Relaxed structures: HfN

The crystal structure of HfN was changed from P63/mmc to rocksalt, zinc blende, NiAs type or wurtzite. The composition was held, and the atoms and the lattice relaxed within each structure's symmetry.

HfN (P63mc), relaxed in PBE (Quantum ESPRESSO):
{"group": "P6_3mc", "cell": {"a": 3.488, "c": 5.647}, "sites": [["Hf", "2b", "1/3", "2/3", 0], ["N", "2b", "1/3", "2/3", 0.376]]}
